Relaxed structures: PbCdSn2Te4

One point defect at a time was put into PbCdSn2Te4: Sn vacancy (site 1 of 2); Te vacancy (next to 1 Cd, 2 Pb and 3 Sn); Te-on-Pb antisite. The perfect cell has 32 atoms. Its lattice was held, and the atoms relaxed.

A neutral Sn vacancy (site 1 of 2) in PbCdSn2Te4 (P2/m), 32-atom cell, relaxed in r2SCAN:
{"group": "C2/m", "cell": {"a": 17.877, "b": 8.998, "c": 12.691, "beta": 90.42}, "sites": [["Cd", "2c", 0, 0, 0.5], ["Cd", "2d", 0, 0.5, 0.5], ["Cd", "4i", 0.24, 0.5, 0.9996], ["Pb", "8j", 0.1232, 0.2474, 0.2478], ["Sn", "2b", 0, 0.5, 0], ["Sn", "4i", 0.2461, 0.5, 0.4994], ["Sn", "8j", 0.1262, 0.2481, 0.754], ["Te", "4i", 0.0056, 0.5, 0.7471], ["Te", "4i", 0.0057, 0, 0.7292], ["Te", "4i", 0.2479, 0, 0.7519], ["Te", "4i", 0.2494, 0.5, 0.7486], ["Te", "8j", 0.1221, 0.26, 0.5], ["Te", "8j", 0.1321, 0.2515, 0.9928]]}

A neutral Sn vacancy (site 1 of 2) in PbCdSn2Te4 (P2/m), 32-atom cell, relaxed in PBEsol:
{"group": "C2/m", "cell": {"a": 17.669, "b": 8.858, "c": 12.507, "beta": 90.34}, "sites": [["Cd", "2c", 0, 0, 0.5], ["Cd", "2d", 0, 0.5, 0.5], ["Cd", "4i", 0.2413, 0.5, 0.9995], ["Pb", "8j", 0.1232, 0.2476, 0.2462], ["Sn", "2b", 0, 0.5, 0], ["Sn", "4i", 0.2487, 0.5, 0.4997], ["Sn", "8j", 0.1262, 0.248, 0.7518], ["Te", "4i", 0.0052, 0, 0.7312], ["Te", "4i", 0.0053, 0.5, 0.7461], ["Te", "4i", 0.2478, 0, 0.7513], ["Te", "4i", 0.249, 0.5, 0.7495], ["Te", "8j", 0.1218, 0.2573, 0.5011], ["Te", "8j", 0.1324, 0.2508, 0.9941]]}

A neutral Te vacancy (next to 1 Cd, 2 Pb and 3 Sn) in PbCdSn2Te4 (P2/m), 32-atom cell, relaxed in r2SCAN:
31
Lattice="0 -8.9977 0 5.1192 -4.4989 7.3273 -10.3491 0 7.345" pbc="T T T"
Te 1.291 -2.249 1.846
Te -2.475 -8.949 1.874
Te -2.475 -4.548 1.874
Sn -5.157 -8.998 3.678
Sn 2.588 -8.96 3.735
Sn -5.157 -4.498 3.678
Sn 2.588 -4.537 3.735
Cd -1.279 -2.249 3.745
Cd -1.62 -6.748 3.96
Te -0.004 -8.948 5.346
Te -0.004 -4.549 5.346
Te -3.846 -2.249 5.404
Te -4.066 -6.748 5.566
Sn -6.931 -6.748 7.29
Sn -6.518 -2.249 7.31
Sn 1.252 -11.247 7.411
Pb -2.63 -8.999 7.354
Sn 1.321 -6.748 7.394
Pb -2.63 -4.497 7.354
Pb -10.151 -8.821 7.487
Pb -10.151 -4.675 7.487
Te -1.284 -11.247 9.199
Te -5.161 -9.028 9.181
Te -1.308 -6.748 9.219
Te -5.161 -4.469 9.181
Cd -4.01 -11.247 10.882
Cd -4.043 -6.748 10.859
Te -6.537 -11.247 12.644
Te -2.643 -9.025 12.649
Te -2.643 -4.472 12.649
Te -6.337 -6.748 12.862

A neutral Te vacancy (next to 1 Cd, 2 Pb and 3 Sn) in PbCdSn2Te4 (P2/m), 32-atom cell, relaxed in PBEsol:
31
Lattice="0 -8.8579 0 5.0646 -4.4289 7.2383 -10.2046 0 7.2321" pbc="T T T"
Te -2.463 -8.809 1.863
Te -2.463 -4.478 1.863
Te 1.277 -2.214 1.85
Sn -5.07 -8.857 3.6
Sn -5.07 -4.43 3.6
Cd -1.265 -2.214 3.612
Cd -1.644 -6.643 3.873
Te -0.03 -8.81 5.29
Te -0.03 -4.477 5.29
Te -3.802 -2.214 5.336
Te -4.077 -6.643 5.533
Sn 1.248 -11.072 7.219
Pb -2.553 -8.857 7.223
Sn 1.313 -6.643 7.238
Pb -2.553 -4.43 7.223
Sn -6.406 -2.214 7.197
Sn -6.759 -6.643 7.315
Pb -9.994 -8.624 7.375
Pb -9.994 -4.663 7.375
Te -1.285 -11.072 9.092
Te -5.106 -8.861 9.085
Te -1.285 -6.643 9.095
Te -5.106 -4.426 9.085
Cd -3.875 -11.072 10.759
Sn -7.63 -8.757 10.84
Cd -3.875 -6.643 10.78
Sn -7.63 -4.53 10.84
Te -6.449 -11.072 12.455
Te -2.612 -8.865 12.5
Te -2.612 -4.422 12.5
Te -6.227 -6.643 12.73

A neutral Te-on-Pb antisite in PbCdSn2Te4 (P2/m), 32-atom cell, relaxed in r2SCAN:
{"group": "C2/m", "cell": {"a": 17.877, "b": 8.998, "c": 12.691, "beta": 90.42}, "sites": [["Cd", "8j", 0.1246, 0.2492, 0.7498], ["Pb", "2b", 0, 0.5, 0], ["Pb", "4i", 0.2496, 0.5, 0.4998], ["Sn", "2c", 0, 0, 0.5], ["Sn", "2d", 0, 0.5, 0.5], ["Sn", "4i", 0.2449, 0.5, 0.9987], ["Sn", "8j", 0.1247, 0.2505, 0.2513], ["Te", "2a", 0, 0, 0], ["Te", "4i", 0.0021, 0.5, 0.7472], ["Te", "4i", 0.0045, 0, 0.7432], ["Te", "4i", 0.243, 0.5, 0.753], ["Te", "4i", 0.2468, 0, 0.754], ["Te", "8j", 0.1223, 0.2498, 0.5033], ["Te", "8j", 0.1281, 0.2495, 0.995]]}

A neutral Te-on-Pb antisite in PbCdSn2Te4 (P2/m), 32-atom cell, relaxed in PBEsol:
{"group": "C2/m", "cell": {"a": 17.669, "b": 8.858, "c": 12.507, "beta": 90.34}, "sites": [["Cd", "8j", 0.1238, 0.2495, 0.7493], ["Pb", "2b", 0, 0.5, 0], ["Pb", "4i", 0.2495, 0.5, 0.4999], ["Sn", "2c", 0, 0, 0.5], ["Sn", "2d", 0, 0.5, 0.5], ["Sn", "4i", 0.2454, 0.5, 0.9991], ["Sn", "8j", 0.1257, 0.2498, 0.2507], ["Te", "2a", 0, 0, 0], ["Te", "4i", 0.0029, 0.5, 0.7474], ["Te", "4i", 0.0037, 0, 0.7447], ["Te", "4i", 0.2428, 0.5, 0.7532], ["Te", "4i", 0.245, 0, 0.7539], ["Te", "8j", 0.1222, 0.2498, 0.5039], ["Te", "8j", 0.1275, 0.2479, 0.9953]]}
